Relaxed structures: Zr2Ti5C3N4

Biaxial strain was applied to Zr2Ti5C3N4 in the (0001) plane. Positive strain is tensile. The atoms and the rest of the lattice relaxed, so that the only stress is the imposed one.

Zr2Ti5C3N4 (R3m), relaxed in PBEsol (Quantum ESPRESSO):
{"group": "R3m", "cell": {"a": 3.084, "c": 52.641}, "sites": [["C", "3a", 0, 0, 0.2119], ["C", "3a", 0, 0, 0.646], ["C", "3a", 0, 0, 0.9325], ["N", "3a", 0, 0, 0.0699], ["N", "3a", 0, 0, 0.3586], ["N", "3a", 0, 0, 0.4995], ["N", "3a", 0, 0, 0.7815], ["Ti", "3a", 0, 0, 0.0015], ["Ti", "3a", 0, 0, 0.2887], ["Ti", "3a", 0, 0, 0.4258], ["Ti", "3a", 0, 0, 0.7144], ["Ti", "3a", 0, 0, 0.8565], ["Zr", "3a", 0, 0, 0.1405], ["Zr", "3a", 0, 0, 0.5727]]}

Zr2Ti5C3N4 (R3m), -1.2% biaxial strain in the (0001) plane, relaxed in r2SCAN (VASP):
{"group": "R3m", "cell": {"a": 3.074, "c": 53.493}, "sites": [["C", "3a", 0, 0, 0.0675], ["C", "3a", 0, 0, 0.354], ["C", "3a", 0, 0, 0.7881], ["N", "3a", 0, 0, 0.2185], ["N", "3a", 0, 0, 0.5005], ["N", "3a", 0, 0, 0.6414], ["N", "3a", 0, 0, 0.93], ["Ti", "3a", 0, 0, 0.1433], ["Ti", "3a", 0, 0, 0.2857], ["Ti", "3a", 0, 0, 0.5741], ["Ti", "3a", 0, 0, 0.7115], ["Ti", "3a", 0, 0, 0.9987], ["Zr", "3a", 0, 0, 0.4273], ["Zr", "3a", 0, 0, 0.8594]]}

Zr2Ti5C3N4 (R3m), -1.2% biaxial strain in the (0001) plane, relaxed in PBEsol (Quantum ESPRESSO):
{"group": "R3m", "cell": {"a": 3.047, "c": 53.061}, "sites": [["C", "3a", 0, 0, 0.212], ["C", "3a", 0, 0, 0.6459], ["C", "3a", 0, 0, 0.9326], ["N", "3a", 0, 0, 0.0699], ["N", "3a", 0, 0, 0.3585], ["N", "3a", 0, 0, 0.4997], ["N", "3a", 0, 0, 0.7813], ["Ti", "3a", 0, 0, 0.0015], ["Ti", "3a", 0, 0, 0.2887], ["Ti", "3a", 0, 0, 0.4258], ["Ti", "3a", 0, 0, 0.7143], ["Ti", "3a", 0, 0, 0.8565], ["Zr", "3a", 0, 0, 0.1406], ["Zr", "3a", 0, 0, 0.5727]]}

Zr2Ti5C3N4 (R3m), +1.2% biaxial strain in the (0001) plane, relaxed in r2SCAN (VASP):
{"group": "R3m", "cell": {"a": 3.148, "c": 52.735}, "sites": [["C", "3a", 0, 0, 0.2118], ["C", "3a", 0, 0, 0.6461], ["C", "3a", 0, 0, 0.9323], ["N", "3a", 0, 0, 0.07], ["N", "3a", 0, 0, 0.3588], ["N", "3a", 0, 0, 0.499], ["N", "3a", 0, 0, 0.7819], ["Ti", "3a", 0, 0, 0.0013], ["Ti", "3a", 0, 0, 0.2885], ["Ti", "3a", 0, 0, 0.4258], ["Ti", "3a", 0, 0, 0.7146], ["Ti", "3a", 0, 0, 0.8567], ["Zr", "3a", 0, 0, 0.1405], ["Zr", "3a", 0, 0, 0.5727]]}

Zr2Ti5C3N4 (R3m), +1.2% biaxial strain in the (0001) plane, relaxed in PBEsol (Quantum ESPRESSO):
{"group": "R3m", "cell": {"a": 3.121, "c": 52.236}, "sites": [["C", "3a", 0, 0, 0.2119], ["C", "3a", 0, 0, 0.646], ["C", "3a", 0, 0, 0.9325], ["N", "3a", 0, 0, 0.07], ["N", "3a", 0, 0, 0.3587], ["N", "3a", 0, 0, 0.4992], ["N", "3a", 0, 0, 0.7817], ["Ti", "3a", 0, 0, 0.0015], ["Ti", "3a", 0, 0, 0.2887], ["Ti", "3a", 0, 0, 0.4257], ["Ti", "3a", 0, 0, 0.7145], ["Ti", "3a", 0, 0, 0.8565], ["Zr", "3a", 0, 0, 0.1405], ["Zr", "3a", 0, 0, 0.5726]]}

Zr2Ti5C3N4 (R3m), +2.4% biaxial strain in the (0001) plane, relaxed in r2SCAN (VASP):
{"group": "R3m", "cell": {"a": 3.186, "c": 52.375}, "sites": [["C", "3a", 0, 0, 0.2117], ["C", "3a", 0, 0, 0.6461], ["C", "3a", 0, 0, 0.9323], ["N", "3a", 0, 0, 0.0701], ["N", "3a", 0, 0, 0.3589], ["N", "3a", 0, 0, 0.4987], ["N", "3a", 0, 0, 0.7821], ["Ti", "3a", 0, 0, 0.0013], ["Ti", "3a", 0, 0, 0.2885], ["Ti", "3a", 0, 0, 0.4257], ["Ti", "3a", 0, 0, 0.7147], ["Ti", "3a", 0, 0, 0.8567], ["Zr", "3a", 0, 0, 0.1404], ["Zr", "3a", 0, 0, 0.5727]]}

Zr2Ti5C3N4 (R3m), +2.4% biaxial strain in the (0001) plane, relaxed in PBEsol (Quantum ESPRESSO):
{"group": "R3m", "cell": {"a": 3.158, "c": 51.841}, "sites": [["C", "3a", 0, 0, 0.0676], ["C", "3a", 0, 0, 0.354], ["C", "3a", 0, 0, 0.7882], ["N", "3a", 0, 0, 0.2182], ["N", "3a", 0, 0, 0.501], ["N", "3a", 0, 0, 0.6412], ["N", "3a", 0, 0, 0.93], ["Ti", "3a", 0, 0, 0.1435], ["Ti", "3a", 0, 0, 0.2854], ["Ti", "3a", 0, 0, 0.5743], ["Ti", "3a", 0, 0, 0.7113], ["Ti", "3a", 0, 0, 0.9985], ["Zr", "3a", 0, 0, 0.4274], ["Zr", "3a", 0, 0, 0.8596]]}

Zr2Ti5C3N4 (R3m), +2.4% biaxial strain in the (0001) plane, other dimensions held, relaxed in r2SCAN (VASP):
{"group": "R3m", "cell": {"a": 3.186, "c": 53.105}, "sites": [["C", "3a", 0, 0, 0.2118], ["C", "3a", 0, 0, 0.6461], ["C", "3a", 0, 0, 0.9322], ["N", "3a", 0, 0, 0.0701], ["N", "3a", 0, 0, 0.3589], ["N", "3a", 0, 0, 0.4988], ["N", "3a", 0, 0, 0.7821], ["Ti", "3a", 0, 0, 0.0012], ["Ti", "3a", 0, 0, 0.2884], ["Ti", "3a", 0, 0, 0.4258], ["Ti", "3a", 0, 0, 0.7147], ["Ti", "3a", 0, 0, 0.8568], ["Zr", "3a", 0, 0, 0.1405], ["Zr", "3a", 0, 0, 0.5727]]}

Zr2Ti5C3N4 (R3m), +2.4% biaxial strain in the (0001) plane, other dimensions held, relaxed in PBEsol (Quantum ESPRESSO):
{"group": "R3m", "cell": {"a": 3.158, "c": 52.642}, "sites": [["C", "3a", 0, 0, 0.0677], ["C", "3a", 0, 0, 0.354], ["C", "3a", 0, 0, 0.7881], ["N", "3a", 0, 0, 0.2181], ["N", "3a", 0, 0, 0.501], ["N", "3a", 0, 0, 0.6412], ["N", "3a", 0, 0, 0.93], ["Ti", "3a", 0, 0, 0.1434], ["Ti", "3a", 0, 0, 0.2854], ["Ti", "3a", 0, 0, 0.5742], ["Ti", "3a", 0, 0, 0.7114], ["Ti", "3a", 0, 0, 0.9986], ["Zr", "3a", 0, 0, 0.4274], ["Zr", "3a", 0, 0, 0.8595]]}
